Relaxed structures: ZnTe

Biaxial strain was applied to ZnTe in the (001) plane. Positive strain is tensile. The atoms and the rest of the lattice relaxed, so that the only stress is the imposed one.

ZnTe (F-43m), +1% biaxial strain in the (001) plane, relaxed in PBEsol (Quantum ESPRESSO):
{"group": "I-4m2", "cell": {"a": 4.331, "c": 5.995}, "sites": [["Te", "2d", 0, 0.5, 0.75], ["Zn", "2b", 0, 0, 0.5]]}

ZnTe (F-43m), +2% biaxial strain in the (001) plane, relaxed in PBEsol (Quantum ESPRESSO):
{"group": "I-4m2", "cell": {"a": 4.374, "c": 5.923}, "sites": [["Te", "2c", 0, 0.5, 0.25], ["Zn", "2b", 0, 0, 0.5]]}
